Relaxed structures: BP

A uniaxial stress strained BP along [111]. Positive strain is tensile. The atoms and the rest of the lattice relaxed, so that the only stress is the imposed one.

BP (F-43m), -1.5% uniaxial strain along [111], other dimensions held, relaxed in PBEsol (Quantum ESPRESSO):
{"group": "R3m", "cell": {"a": 3.196, "c": 7.712}, "sites": [["B", "3a", 0, 0, 0.0005], ["P", "3a", 0, 0, 0.7495]]}
